Relaxed structures: Li5PS

In Li5PS, every S atom was replaced by O, Se or Te. Each began in the structure of Li5PS, and the atoms and the lattice relaxed within its symmetry.

Li5PS (P4/mmm), relaxed in HSE06 (VASP):
{"group": "P4/mmm", "cell": {"a": 4.045, "c": 5.963}, "sites": [["Li", "1a", 0, 0, 0], ["Li", "4i", 0, 0.5, 0.2698], ["P", "1c", 0.5, 0.5, 0], ["S", "1b", 0, 0, 0.5]]}

Li5PS (P4/mmm), relaxed in PBEsol (VASP):
{"group": "P4/mmm", "cell": {"a": 4.039, "c": 5.95}, "sites": [["Li", "1a", 0, 0, 0], ["Li", "4i", 0, 0.5, 0.2702], ["P", "1c", 0.5, 0.5, 0], ["S", "1b", 0, 0, 0.5]]}

Li5PS (P4/mmm), relaxed in LDA (GPAW):
{"group": "P4/mmm", "cell": {"a": 4.003, "c": 5.89}, "sites": [["Li", "1a", 0, 0, 0], ["Li", "4i", 0, 0.5, 0.27], ["P", "1c", 0.5, 0.5, 0], ["S", "1b", 0, 0, 0.5]]}

Li5PS (P4/mmm), relaxed in vdW-DF3-opt2 (Quantum ESPRESSO):
{"group": "P4/mmm", "cell": {"a": 4.055, "c": 5.979}, "sites": [["Li", "1a", 0, 0, 0], ["Li", "4i", 0, 0.5, 0.2701], ["P", "1c", 0.5, 0.5, 0], ["S", "1b", 0, 0, 0.5]]}

Li5PS (P4/mmm), relaxed in MS2 (GPAW):
{"group": "P4/mmm", "cell": {"a": 4.05, "c": 5.973}, "sites": [["Li", "1a", 0, 0, 0], ["Li", "4i", 0, 0.5, 0.2692], ["P", "1c", 0.5, 0.5, 0], ["S", "1b", 0, 0, 0.5]]}

Li5PO (P4/mmm), relaxed in r2SCAN (VASP):
{"group": "P4/mmm", "cell": {"a": 3.709, "c": 5.568}, "sites": [["Li", "1a", 0, 0, 0], ["Li", "4i", 0, 0.5, 0.2995], ["O", "1b", 0, 0, 0.5], ["P", "1c", 0.5, 0.5, 0]]}

Li5PO (P4/mmm), relaxed in LDA (GPAW):
{"group": "P4/mmm", "cell": {"a": 3.673, "c": 5.532}, "sites": [["Li", "1a", 0, 0, 0], ["Li", "4i", 0, 0.5, 0.2999], ["O", "1b", 0, 0, 0.5], ["P", "1c", 0.5, 0.5, 0]]}

Li5PO (P4/mmm), relaxed in vdW-DF3-opt2 (Quantum ESPRESSO):
{"group": "P4/mmm", "cell": {"a": 3.721, "c": 5.61}, "sites": [["Li", "1a", 0, 0, 0], ["Li", "4i", 0, 0.5, 0.2995], ["O", "1b", 0, 0, 0.5], ["P", "1c", 0.5, 0.5, 0]]}

Li5PO (P4/mmm), relaxed in MS2 (GPAW):
{"group": "P4/mmm", "cell": {"a": 3.729, "c": 5.586}, "sites": [["Li", "1a", 0, 0, 0], ["Li", "4i", 0, 0.5, 0.2983], ["O", "1b", 0, 0, 0.5], ["P", "1c", 0.5, 0.5, 0]]}

Li5PSe (P4/mmm), relaxed in r2SCAN (VASP):
{"group": "P4/mmm", "cell": {"a": 4.143, "c": 6.124}, "sites": [["Li", "1a", 0, 0, 0], ["Li", "4i", 0, 0.5, 0.2607], ["P", "1c", 0.5, 0.5, 0], ["Se", "1b", 0, 0, 0.5]]}

Li5PSe (P4/mmm), relaxed in LDA (GPAW):
{"group": "P4/mmm", "cell": {"a": 4.089, "c": 6.044}, "sites": [["Li", "1a", 0, 0, 0], ["Li", "4i", 0, 0.5, 0.2608], ["P", "1c", 0.5, 0.5, 0], ["Se", "1b", 0, 0, 0.5]]}

Li5PSe (P4/mmm), relaxed in vdW-DF3-opt2 (Quantum ESPRESSO):
{"group": "P4/mmm", "cell": {"a": 4.14, "c": 6.13}, "sites": [["Li", "1a", 0, 0, 0], ["Li", "4i", 0, 0.5, 0.2616], ["P", "1c", 0.5, 0.5, 0], ["Se", "1b", 0, 0, 0.5]]}

Li5PSe (P4/mmm), relaxed in MS2 (GPAW):
{"group": "P4/mmm", "cell": {"a": 4.138, "c": 6.131}, "sites": [["Li", "1a", 0, 0, 0], ["Li", "4i", 0, 0.5, 0.26], ["P", "1c", 0.5, 0.5, 0], ["Se", "1b", 0, 0, 0.5]]}

Li5PTe (P4/mmm), relaxed in LDA (GPAW):
{"group": "P4/mmm", "cell": {"a": 4.221, "c": 6.363}, "sites": [["Li", "1a", 0, 0, 0], ["Li", "4i", 0, 0.5, 0.2437], ["P", "1c", 0.5, 0.5, 0], ["Te", "1b", 0, 0, 0.5]]}

Li5PTe (P4/mmm), relaxed in vdW-DF3-opt2 (Quantum ESPRESSO):
{"group": "P4/mmm", "cell": {"a": 4.284, "c": 6.458}, "sites": [["Li", "1a", 0, 0, 0], ["Li", "4i", 0, 0.5, 0.2445], ["P", "1c", 0.5, 0.5, 0], ["Te", "1b", 0, 0, 0.5]]}

Li5PTe (P4/mmm), relaxed in MS2 (GPAW):
{"group": "P4/mmm", "cell": {"a": 4.278, "c": 6.462}, "sites": [["Li", "1a", 0, 0, 0], ["Li", "4i", 0, 0.5, 0.2428], ["P", "1c", 0.5, 0.5, 0], ["Te", "1b", 0, 0, 0.5]]}

Li5PSe (P4/mmm), held on the lattice of Li5PS, relaxed in HSE06 (VASP):
{"group": "P4/mmm", "cell": {"a": 4.052, "c": 5.95}, "sites": [["Li", "1a", 0, 0, 0], ["Li", "4i", 0, 0.5, 0.2604], ["P", "1c", 0.5, 0.5, 0], ["Se", "1b", 0, 0, 0.5]]}

Li5PSe (P4/mmm), held on the lattice of Li5PS, relaxed in PBEsol (VASP):
{"group": "P4/mmm", "cell": {"a": 4.039, "c": 5.949}, "sites": [["Li", "1a", 0, 0, 0], ["Li", "4i", 0, 0.5, 0.2606], ["P", "1c", 0.5, 0.5, 0], ["Se", "1b", 0, 0, 0.5]]}

Li5PSe (P4/mmm), held on the lattice of Li5PS, relaxed in LDA (GPAW):
{"group": "P4/mmm", "cell": {"a": 4.003, "c": 5.889}, "sites": [["Li", "1a", 0, 0, 0], ["Li", "4i", 0, 0.5, 0.2605], ["P", "1c", 0.5, 0.5, 0], ["Se", "1b", 0, 0, 0.5]]}

Li5PSe (P4/mmm), held on the lattice of Li5PS, relaxed in vdW-DF3-opt2 (Quantum ESPRESSO):
{"group": "P4/mmm", "cell": {"a": 4.055, "c": 5.979}, "sites": [["Li", "1a", 0, 0, 0], ["Li", "4i", 0, 0.5, 0.2613], ["P", "1c", 0.5, 0.5, 0], ["Se", "1b", 0, 0, 0.5]]}

Li5PSe (P4/mmm), held on the lattice of Li5PS, relaxed in MS2 (GPAW):
{"group": "P4/mmm", "cell": {"a": 4.05, "c": 5.974}, "sites": [["Li", "1a", 0, 0, 0], ["Li", "4i", 0, 0.5, 0.2598], ["P", "1c", 0.5, 0.5, 0], ["Se", "1b", 0, 0, 0.5]]}
